Relaxed structures: ZnCd3O4

In ZnCd3O4, one Zn atom in 4 was replaced by Mg, Al or In. All runs used one cell of 32 atoms, in which the atoms and the lattice relaxed.

ZnCd3O4 (P-43m), relaxed in PBE+D3(BJ) (SIESTA):
{"group": "P-43m", "cell": {"a": 4.984}, "sites": [["Cd", "3c", 0, 0.5, 0.5], ["O", "4e", 0.2324, 0.2324, 0.2324], ["Zn", "1a", 0, 0, 0]]}

Mg substituting for Zn in ZnCd3O4 (P-43m), 1 in 4, relaxed in r2SCAN (VASP):
{"group": "I-43m", "cell": {"a": 9.907}, "sites": [["Cd", "24g", 0.0009, 0.25, 0.25], ["Mg", "2a", 0, 0, 0], ["O", "8c", 0.1152, 0.1152, 0.1152], ["O", "24g", 0.1156, 0.1156, 0.6159], ["Zn", "6b", 0, 0, 0.5]]}

Mg substituting for Zn in ZnCd3O4 (P-43m), 1 in 4, relaxed in PBE (VASP):
{"group": "I-43m", "cell": {"a": 10.029}, "sites": [["Cd", "24g", 0.0009, 0.2499, 0.2499], ["Mg", "2a", 0, 0, 0], ["O", "8c", 0.1153, 0.1153, 0.1153], ["O", "24g", 0.1159, 0.1159, 0.6162], ["Zn", "6b", 0, 0, 0.5]]}

Mg substituting for Zn in ZnCd3O4 (P-43m), 1 in 4, relaxed in PBE+D3(BJ) (SIESTA):
{"group": "I-43m", "cell": {"a": 9.969}, "sites": [["Cd", "24g", 0.001, 0.2502, 0.2502], ["Mg", "2a", 0, 0, 0], ["O", "8c", 0.1159, 0.1159, 0.1159], ["O", "24g", 0.116, 0.116, 0.6166], ["Zn", "6b", 0, 0, 0.5]]}

Al substituting for Zn in ZnCd3O4 (P-43m), 1 in 4, relaxed in r2SCAN (VASP):
{"group": "I-43m", "cell": {"a": 9.878}, "sites": [["Al", "2a", 0, 0, 0], ["Cd", "24g", 0.0016, 0.2493, 0.2493], ["O", "8c", 0.1046, 0.1046, 0.1046], ["O", "24g", 0.1159, 0.1159, 0.6168], ["Zn", "6b", 0, 0, 0.5]]}

Al substituting for Zn in ZnCd3O4 (P-43m), 1 in 4, relaxed in PBE (VASP):
{"group": "I-43m", "cell": {"a": 10.0}, "sites": [["Al", "2a", 0, 0, 0], ["Cd", "24g", 0.0007, 0.2492, 0.2492], ["O", "8c", 0.1046, 0.1046, 0.1046], ["O", "24g", 0.1165, 0.1165, 0.6167], ["Zn", "6b", 0, 0, 0.5]]}

Al substituting for Zn in ZnCd3O4 (P-43m), 1 in 4, relaxed in PBE+D3(BJ) (SIESTA):
{"group": "I-43m", "cell": {"a": 9.939}, "sites": [["Al", "2a", 0, 0, 0], ["Cd", "24g", 0.0005, 0.2495, 0.2495], ["O", "8c", 0.1058, 0.1058, 0.1058], ["O", "24g", 0.1165, 0.1165, 0.6169], ["Zn", "6b", 0, 0, 0.5]]}

In substituting for Zn in ZnCd3O4 (P-43m), 1 in 4, relaxed in r2SCAN (VASP):
{"group": "I-43m", "cell": {"a": 9.976}, "sites": [["Cd", "24g", 0.0014, 0.2541, 0.7459], ["In", "2a", 0, 0, 0], ["O", "8c", 0.1206, 0.1206, 0.1206], ["O", "24g", 0.1142, 0.1142, 0.6172], ["Zn", "6b", 0, 0, 0.5]]}

In substituting for Zn in ZnCd3O4 (P-43m), 1 in 4, relaxed in PBE (VASP):
{"group": "I-43m", "cell": {"a": 10.099}, "sites": [["Cd", "24g", 0.0016, 0.2539, 0.7461], ["In", "2a", 0, 0, 0], ["O", "8c", 0.1206, 0.1206, 0.1206], ["O", "24g", 0.1148, 0.1148, 0.6172], ["Zn", "6b", 0, 0, 0.5]]}

In substituting for Zn in ZnCd3O4 (P-43m), 1 in 4, relaxed in PBE+D3(BJ) (SIESTA):
{"group": "I-43m", "cell": {"a": 10.042}, "sites": [["Cd", "24g", 0.0016, 0.2541, 0.7459], ["In", "2a", 0, 0, 0], ["O", "8c", 0.1217, 0.1217, 0.1217], ["O", "24g", 0.1148, 0.1148, 0.6177], ["Zn", "6b", 0, 0, 0.5]]}
